Relaxed structures: MnPt4Ni4

In MnPt4Ni4, a fraction x of the Ni atoms was replaced by Co. Every composition used one cell of 9 atoms with 4 of these sites, and the atoms and the lattice relaxed.

MnPt4Ni4 (I4/mmm), spin-polarized, relaxed in r2SCAN:
{"group": "I4/mmm", "cell": {"a": 8.019, "c": 3.7}, "sites": [["Mn", "2a", 0, 0, 0], ["Ni", "8i", 0, 0.3436, 0], ["Pt", "8h", 0.1669, 0.1669, 0.5]]}

MnPt4Co2Ni2 (Immm), spin-polarized, relaxed in PBEsol:
{"group": "Immm", "cell": {"a": 3.66, "b": 7.93, "c": 7.992}, "sites": [["Co", "4g", 0, 0.3489, 0], ["Mn", "2a", 0, 0, 0], ["Ni", "4i", 0, 0, 0.3438], ["Pt", "8l", 0, 0.333, 0.3344]]}

MnPt4Co3Ni (Imm2), spin-polarized, relaxed in PBEsol:
{"group": "Imm2", "cell": {"a": 3.648, "b": 7.962, "c": 8.005}, "sites": [["Co", "2a", 0, 0, 0.6488], ["Co", "4d", 0, 0.3503, 0.0029], ["Mn", "2a", 0, 0, 0.0017], ["Ni", "2a", 0, 0, 0.3429], ["Pt", "4d", 0, 0.3324, 0.6661], ["Pt", "4d", 0, 0.3339, 0.3343]]}

MnPt4Co4 (I4/mmm), spin-polarized, relaxed in PBEsol:
{"group": "I4/mmm", "cell": {"a": 7.972, "c": 3.667}, "sites": [["Co", "8i", 0, 0.3506, 0], ["Mn", "2a", 0, 0, 0], ["Pt", "8h", 0.1669, 0.1669, 0.5]]}
